Tetragonal Cu2InSb from first principles

This crystal was modelled from Ag2InSb (P4/mmm; itself made from Ag3In by substitution) by replacing Ag by Cu.

The geometry is from PBEsol (GPAW, 600 eV cutoff) under symmetry constraints. Values from the machine-learned potential PET-OMat-S and PBE (VASP) follow a separate relaxation.

Computing times, on virtual CPUs of a shared server
Method | k-points | One run
PBEsol (GPAW) | 8×8×8 | 1.9 min on 2 CPUs
PBE (VASP) | 8×8×8 | not given
PET-OMat-S | n/a | under 1 s on 1 CPU
One run is the wall time to compute the 4-atom cell from scratch, at fixed geometry with those k-points, plus any analysis of its bands, orbitals and charges, which differs between methods.

A machine-learned potential finds that this structure, once disturbed, distorts and gains at least 162 meV per atom. The density of states is a broadened average over interpolated bands, and can be 20% or more from the value at the Fermi level itself. In a related crystal, the density of states at E_F still moved on a denser k-mesh. The Fermi velocity is from interpolated bands, which at times puts it 10 to 20% too low.

The crystal is tetragonal, P4/mmm (No. 123), with a = 4.333 Å, c = 3.786 Å. Its sites are Cu 2e (0, 1/2, 1/2); In 1a (0, 0, 0); Sb 1c (1/2, 1/2, 0).

Method | Formation energy (eV/atom) | Volume per atom (Å³) | Density of states at E_F (states/eV per atom) | Mean Fermi velocity (10⁵ m/s)
PBEsol | 0.209 | 17.77 | 0.37 | 9.8
PET-OMat-S | 0.222 | 18.61 | n/a | n/a
PBE | n/a | 18.86 | 0.39 | 9.5

It has no band gap in PBEsol.

At 0 K, PET-OMat-S finds it unstable, with imaginary vibration at the zone centre (down to 58i cm⁻¹). In PBEsol it is unstable against its elements.